Relaxed structures: CoNiGeSi

Films of CoNiGeSi with (010) faces were cut to different thicknesses. Each has the bulk's composition, and bare surfaces. Indices refer to the conventional cell of the ordered crystal (Pmn21). The in-plane lattice was held at the bulk's, and all atoms relaxed.

The (010) surface of CoNiGeSi (Pmn21), 5.3 Å film, relaxed in PBEsol (GPAW):
8
Lattice="5.7975 0 0 0 3.2261 0 0 0 17.5977" pbc="T T F"
Ge 2.465 1.613 6.516
Ni 4.679 1.613 7.495
Co 1.094 0 7.609
Si 3.357 0 8.435
Si 0.458 1.613 9.162
Co 3.993 1.613 9.989
Ni 1.781 0 10.102
Ge 5.363 0 11.081

The (010) surface of CoNiGeSi (Pmn21), 10.5 Å film, relaxed in PBEsol (GPAW):
16
Lattice="5.7975 0 0 0 3.2261 0 0 0 22.8707" pbc="T T F"
Ge 2.465 1.613 6.546
Ni 4.665 1.613 7.498
Co 1.076 0 7.602
Si 3.354 0 8.429
Si 0.442 1.613 9.111
Co 4.016 1.613 10.037
Ni 1.804 0 10.096
Ge 5.368 0 11.09
Ge 2.469 1.613 11.781
Co 1.117 0 12.834
Ni 4.703 1.613 12.774
Si 3.341 0 13.76
Si 0.455 1.613 14.441
Co 3.974 1.613 15.269
Ni 1.767 0 15.373
Ge 5.363 0 16.325

The (010) surface of CoNiGeSi (Pmn21), 15.8 Å film, relaxed in PBEsol (GPAW):
24
Lattice="5.7975 0 0 0 3.2261 0 0 0 28.1436" pbc="T T F"
Ge 2.454 1.613 6.567
Ni 4.659 1.613 7.511
Co 1.062 0 7.606
Si 3.352 0 8.44
Si 0.443 1.613 9.112
Ni 1.801 0 10.103
Co 4.018 1.613 10.055
Ge 5.371 0 11.096
Ge 2.461 1.613 11.777
Co 1.123 0 12.844
Ni 4.692 1.613 12.769
Si 3.348 0 13.753
Si 0.45 1.613 14.39
Co 4.022 1.613 15.3
Ni 1.793 0 15.375
Ge 5.36 0 16.366
Ge 2.472 1.613 17.048
Ni 4.7 1.613 18.041
Co 1.119 0 18.089
Si 3.342 0 19.031
Si 0.454 1.613 19.704
Co 3.96 1.613 20.538
Ni 1.76 0 20.633
Ge 5.353 0 21.577
